Relaxed structures: Mg2Ge

In Mg2Ge, every Mg atom was replaced by Ca, Sn or Hg. Each began in the structure of Mg2Ge, and the atoms and the lattice relaxed within its symmetry.

Mg2Ge (Fm-3m), relaxed in MS2 (VASP):
{"group": "Fm-3m", "cell": {"a": 6.366}, "sites": [["Ge", "4a", 0, 0, 0], ["Mg", "8c", 0.25, 0.25, 0.25]]}

Ca2Ge (Fm-3m), relaxed in MS2 (VASP):
{"group": "Fm-3m", "cell": {"a": 7.163}, "sites": [["Ca", "8c", 0.25, 0.25, 0.25], ["Ge", "4a", 0, 0, 0]]}

Sn2Ge (Fm-3m), unstable to distortion according to a learned potential, relaxed in PBEsol (VASP):
{"group": "Fm-3m", "cell": {"a": 6.863}, "sites": [["Ge", "4a", 0, 0, 0], ["Sn", "8c", 0.25, 0.25, 0.25]]}

Sn2Ge (Fm-3m), unstable to distortion according to a learned potential, relaxed in PBE (GPAW):
{"group": "Fm-3m", "cell": {"a": 6.976}, "sites": [["Ge", "4a", 0, 0, 0], ["Sn", "8c", 0.25, 0.25, 0.25]]}

Sn2Ge (Fm-3m), unstable to distortion according to a learned potential, relaxed in MS2 (VASP):
{"group": "Fm-3m", "cell": {"a": 6.841}, "sites": [["Ge", "4a", 0, 0, 0], ["Sn", "8c", 0.25, 0.25, 0.25]]}

Hg2Ge (Fm-3m), relaxed in PBEsol (VASP):
{"group": "Fm-3m", "cell": {"a": 6.583}, "sites": [["Ge", "4a", 0, 0, 0], ["Hg", "8c", 0.25, 0.25, 0.25]]}

Hg2Ge (Fm-3m), relaxed in PBE (GPAW):
{"group": "Fm-3m", "cell": {"a": 6.754}, "sites": [["Ge", "4a", 0, 0, 0], ["Hg", "8c", 0.25, 0.25, 0.25]]}

Hg2Ge (Fm-3m), relaxed in MS2 (VASP):
{"group": "Fm-3m", "cell": {"a": 6.559}, "sites": [["Ge", "4a", 0, 0, 0], ["Hg", "8c", 0.25, 0.25, 0.25]]}
